PdPt7Zn3 (Cm)

PdPt7Zn3 was derived from Pd8Cu3 (C2/m) by replacing Cu by Zn, then replacing 87.5% of the Pd by Pt in an ordered pattern.

How was it computed?
VASP relaxed the cell in r2SCAN, with PBE PAW potentials (Zn, Pd, Pt), a 450 eV cutoff, Gaussian smearing of 0.1 eV. A copy was also relaxed with PBEsol (VASP) and the machine-learned potential PET-OMAD-S.

Computing times, on virtual CPUs of a shared Intel Xeon server
Method | k-points | One run
r2SCAN (VASP) | 10×10×4 | 5.3 min on 16 CPUs
PBEsol (VASP) | 10×10×4 | 3.2 min on 8 CPUs
PET-OMAD-S | n/a | under 1 s on 1 CPU
One run is the wall time to compute the 11-atom cell from scratch, at fixed geometry with those k-points, plus any analysis of its bands, orbitals and charges, which differs between methods.

The density of states is a broadened average over interpolated bands, and can be 20% or more from the value at the Fermi level itself.

Where are the atoms?
data_PdPt7Zn3
_symmetry_space_group_name_H-M 'Cm'
_symmetry_Int_Tables_number 8
_cell_length_a 8.767
_cell_length_b 3.845
_cell_length_c 10.088
_cell_angle_alpha 90
_cell_angle_beta 106.14
_cell_angle_gamma 90
loop_
_atom_site_label
_atom_site_fract_x
_atom_site_fract_y
_atom_site_fract_z
Zn1 0.0003 0 0.0022
Zn2 0.9097 0 0.3586
Zn3 0.0896 0 0.6388
Pt1 0.8089 0 0.7251
Pt2 0.191 0 0.2757
Pt3 0.7237 0 0.0878
Pt4 0.2759 0 0.9111
Pt5 0.6314 0 0.4535
Pt6 0.3697 0 0.5461
Pt7 0.542 0 0.8178
Pd1 0.4578 0 0.1832

What is known of its stability?
At 0 K, PET-OMAD-S finds no imaginary vibration in a supercell of 44 atoms. Its r2SCAN energy of mixing from Pd8Zn3 and Pt8Zn3 in the C2/m structure is −6 meV/atom.

What does the calculation predict?
Property | r2SCAN | PBEsol | PET-OMAD-S
Formation energy (eV/atom) | −0.329 | −0.287 | −0.296
Volume per atom (Å³) | 14.85 | 14.56 | 14.51
Bulk modulus (GPa) | n/a | n/a | 209
Density of states within 0.4 eV of E_F (states/eV per atom) | 0.75 | 0.81 | n/a

It has no band gap in r2SCAN, and the states at the Fermi level are mainly Pt d.